Computed properties of Ni3Au8 (C2/m)

This crystal was derived from Pd3Au8 (C2/m) by replacing Pd by Ni.

The geometry is from r2SCAN (VASP, 520 eV cutoff) under symmetry constraints. Single-point runs followed with MS-PBEl (VASP). Values from PBEsol (VASP) and the machine-learned potential SevenNet-0 follow a separate relaxation.

Computing times, on virtual CPUs of a shared Intel Xeon server
Method | k-points | One run
r2SCAN (VASP) | 9×9×3 | not given
r2SCAN (GPAW) | 9×9×3 | 6.3 min on 8 CPUs
PBEsol (VASP) | 9×9×3 | not given
MS-PBEl (VASP) | 9×9×3 | not given
SevenNet-0 | n/a | under 1 s on 1 CPU
One run is the wall time to compute the 11-atom cell from scratch, at fixed geometry with those k-points, plus any analysis of its bands, orbitals and charges, which differs between methods.

The properties listed below are for a state with no moment on Ni. MS-PBEl is a meta-GGA “made simple”, meant for molecules on metals. The density of states is a broadened average over interpolated bands, and can be 20% or more from the value at the Fermi level itself. A review of the runs doubts the density of states, as the average over energy may be far from the value at the Fermi level itself, and can even change the other way.

data_Ni3Au8
_symmetry_space_group_name_H-M 'C2/m'
_symmetry_Int_Tables_number 12
_cell_length_a 8.968
_cell_length_b 3.879
_cell_length_c 10.31
_cell_angle_alpha 90
_cell_angle_beta 106
_cell_angle_gamma 90
loop_
_atom_site_label
_atom_site_fract_x
_atom_site_fract_y
_atom_site_fract_z
Ni1 0 0 0
Ni2 0.089 0 0.6298
Au1 0.1847 0 0.2753
Au2 0.7225 0 0.0896
Au3 0.3695 0 0.5439
Au4 0.4538 0 0.1838

Method | Formation energy (eV/atom) | Volume per atom (Å³) | Bulk modulus (GPa) | Density of states within 0.4 eV of E_F (states/eV per atom)
r2SCAN | 0.092 | 15.67 | n/a | 0.87
PBEsol | 0.062 | 15.24 | n/a | 0.90
SevenNet-0 | 0.083 | 16.34 | 139 | n/a
MS-PBEl | n/a | n/a | n/a | 0.99

It has no band gap in r2SCAN, and the states at the Fermi level are mainly Ni d.

At 0 K, SevenNet-0 finds no imaginary vibration in a supercell of 44 atoms. In r2SCAN it is unstable against its elements.